Relaxed structures: Al3V3N8

One point defect at a time was put into Al3V3N8: N vacancy (next to 3 Al); Al-on-V antisite. The perfect cell has 28 atoms. Its lattice was held, and the atoms relaxed.

A neutral N vacancy (next to 3 Al) in Al3V3N8 (P-6), 28-atom cell, relaxed in PBEsol (VASP):
{"group": "P-6", "cell": {"a": 8.023, "c": 6.232}, "sites": [["Al", "3j", 0.1739, 0.7524, 0], ["Al", "3k", 0.1701, 0.7602, 0.5], ["N", "1d", "1/3", "2/3", 0.5], ["N", "2i", "2/3", "1/3", 0.2508], ["N", "3j", 0.3308, 0.027, 0], ["N", "3k", 0.3238, 0.0372, 0.5], ["N", "6l", 0.0202, 0.6903, 0.2469], ["V", "6l", 0.401, 0.1716, 0.2487]]}

A neutral Al-on-V antisite in Al3V3N8 (P-6), 28-atom cell, relaxed in PBEsol (VASP) (doubtful: a reported test of magnetic order or of stability may not show what is said of it):
28
Lattice="0 0 6.2318 8.0228 0 0 4.0114 6.9479 0" pbc="T T T"
N 7.031 2.302 0.031
N 10.557 4.919 0.031
N 5.346 0.265 1.558
N 1.571 2.213 1.558
V 7.904 2.823 1.558
N 5.095 4.31 1.558
N 8.071 4.642 1.558
V 9.703 5.435 1.558
Al 6.411 5.628 1.558
N 7.031 2.302 3.085
N 10.557 4.919 3.085
N 6.456 6.702 3.131
Al 5.465 1.205 3.179
Al 2.307 1.6 3.193
Al 4.28 4.103 3.162
N 4.008 2.298 3.878
N 5.63 0.113 4.674
N 1.321 2.172 4.674
V 7.774 2.851 4.674
N 5.139 4.735 4.674
N 8.042 4.675 4.674
V 9.759 5.339 4.674
V 6.506 5.812 4.674
N 4.008 2.298 5.47
Al 5.465 1.205 6.168
Al 2.307 1.6 6.155
Al 4.28 4.103 6.186
N 6.456 6.702 6.217
